Relaxed structures: Mo2GaC

In Mo2GaC, one C atom in 8 was replaced by B or Si. All runs used one cell of 32 atoms, in which the atoms and the lattice relaxed.

Mo2GaC (P63/mmc), relaxed in r2SCAN+D3(BJ)-ATM+SOC:
{"group": "P6_3/mmc", "cell": {"a": 3.047, "c": 13.066}, "sites": [["C", "2a", 0, 0, 0], ["Ga", "2d", "1/3", "2/3", 0.75], ["Mo", "4f", "1/3", "2/3", 0.0893]]}

B substituting for C in Mo2GaC (P63/mmc), 1 in 8, relaxed in r2SCAN:
{"group": "P-3m1", "cell": {"a": 6.133, "c": 13.044}, "sites": [["B", "1a", 0, 0, 0], ["C", "1b", 0, 0, 0.5], ["C", "3e", 0, 0.5, 0], ["C", "3f", 0, 0.5, 0.5], ["Ga", "2d", "1/3", "2/3", 0.749], ["Ga", "6i", 0.1674, 0.3348, 0.25], ["Mo", "2d", "1/3", "2/3", 0.0882], ["Mo", "2d", "1/3", "2/3", 0.4116], ["Mo", "6i", 0.1666, 0.3332, 0.5888], ["Mo", "6i", 0.1692, 0.3383, 0.9095]]}

B substituting for C in Mo2GaC (P63/mmc), 1 in 8, relaxed in PBEsol:
{"group": "P-3m1", "cell": {"a": 6.083, "c": 13.038}, "sites": [["B", "1a", 0, 0, 0], ["C", "1b", 0, 0, 0.5], ["C", "3e", 0, 0.5, 0], ["C", "3f", 0, 0.5, 0.5], ["Ga", "2d", "1/3", "2/3", 0.7488], ["Ga", "6i", 0.1671, 0.3342, 0.25], ["Mo", "2d", "1/3", "2/3", 0.0882], ["Mo", "2d", "1/3", "2/3", 0.4115], ["Mo", "6i", 0.1667, 0.3334, 0.5886], ["Mo", "6i", 0.1695, 0.3391, 0.9095]]}

B substituting for C in Mo2GaC (P63/mmc), 1 in 8, relaxed in r2SCAN+D3(BJ)-ATM+SOC:
{"group": "P-3m1", "cell": {"a": 6.112, "c": 13.026}, "sites": [["B", "1a", 0, 0, 0], ["C", "1b", 0, 0, 0.5], ["C", "3e", 0, 0.5, 0], ["C", "3f", 0, 0.5, 0.5], ["Ga", "2d", "1/3", "2/3", 0.7491], ["Ga", "6i", 0.1674, 0.3347, 0.25], ["Mo", "2d", "1/3", "2/3", 0.0886], ["Mo", "2d", "1/3", "2/3", 0.4112], ["Mo", "6i", 0.1666, 0.3332, 0.5892], ["Mo", "6i", 0.1691, 0.3381, 0.9091]]}

B substituting for C in Mo2GaC (P63/mmc), 1 in 8, relaxed in HSE06:
{"group": "P-3m1", "cell": {"a": 6.099, "c": 13.024}, "sites": [["B", "1a", 0, 0, 0], ["C", "1b", 0, 0, 0.5], ["C", "3e", 0, 0.5, 0], ["C", "3f", 0, 0.5, 0.5], ["Ga", "2d", "1/3", "2/3", 0.749], ["Ga", "6i", 0.1674, 0.3348, 0.2499], ["Mo", "2d", "1/3", "2/3", 0.0873], ["Mo", "2d", "1/3", "2/3", 0.4126], ["Mo", "6i", 0.1666, 0.3332, 0.5878], ["Mo", "6i", 0.1695, 0.339, 0.9104]]}

Si substituting for C in Mo2GaC (P63/mmc), 1 in 8, relaxed in r2SCAN:
{"group": "P-3m1", "cell": {"a": 6.224, "c": 13.009}, "sites": [["C", "1b", 0, 0, 0.5], ["C", "3e", 0, 0.5, 0], ["C", "3f", 0, 0.5, 0.5], ["Ga", "2d", "1/3", "2/3", 0.7415], ["Ga", "6i", 0.1681, 0.3361, 0.2521], ["Mo", "2d", "1/3", "2/3", 0.0906], ["Mo", "2d", "1/3", "2/3", 0.4128], ["Mo", "6i", 0.1669, 0.3339, 0.587], ["Mo", "6i", 0.1841, 0.3682, 0.9041], ["Si", "1a", 0, 0, 0]]}

Si substituting for C in Mo2GaC (P63/mmc), 1 in 8, relaxed in PBEsol:
{"group": "P-3m1", "cell": {"a": 6.165, "c": 13.026}, "sites": [["C", "1b", 0, 0, 0.5], ["C", "3e", 0, 0.5, 0], ["C", "3f", 0, 0.5, 0.5], ["Ga", "2d", "1/3", "2/3", 0.7413], ["Ga", "6i", 0.1683, 0.3365, 0.2522], ["Mo", "2d", "1/3", "2/3", 0.0896], ["Mo", "2d", "1/3", "2/3", 0.4131], ["Mo", "6i", 0.1669, 0.3338, 0.5869], ["Mo", "6i", 0.1839, 0.3677, 0.9034], ["Si", "1a", 0, 0, 0]]}

Si substituting for C in Mo2GaC (P63/mmc), 1 in 8, relaxed in r2SCAN+D3(BJ)-ATM+SOC:
{"group": "P-3m1", "cell": {"a": 6.202, "c": 12.987}, "sites": [["C", "1b", 0, 0, 0.5], ["C", "3e", 0, 0.5, 0], ["C", "3f", 0, 0.5, 0.5], ["Ga", "2d", "1/3", "2/3", 0.7414], ["Ga", "6i", 0.1681, 0.3362, 0.2521], ["Mo", "2d", "1/3", "2/3", 0.0907], ["Mo", "2d", "1/3", "2/3", 0.4125], ["Mo", "6i", 0.1669, 0.3337, 0.5874], ["Mo", "6i", 0.1838, 0.3676, 0.9036], ["Si", "1a", 0, 0, 0]]}

Si substituting for C in Mo2GaC (P63/mmc), 1 in 8, relaxed in HSE06:
{"group": "P-3m1", "cell": {"a": 6.185, "c": 13.0}, "sites": [["C", "1b", 0, 0, 0.5], ["C", "3e", 0, 0.5, 0], ["C", "3f", 0, 0.5, 0.5], ["Ga", "2d", "1/3", "2/3", 0.7417], ["Ga", "6i", 0.1672, 0.3343, 0.2521], ["Mo", "2d", "1/3", "2/3", 0.0903], ["Mo", "2d", "1/3", "2/3", 0.4131], ["Mo", "6i", 0.1672, 0.3344, 0.5861], ["Mo", "6i", 0.1845, 0.369, 0.9054], ["Si", "1a", 0, 0, 0]]}
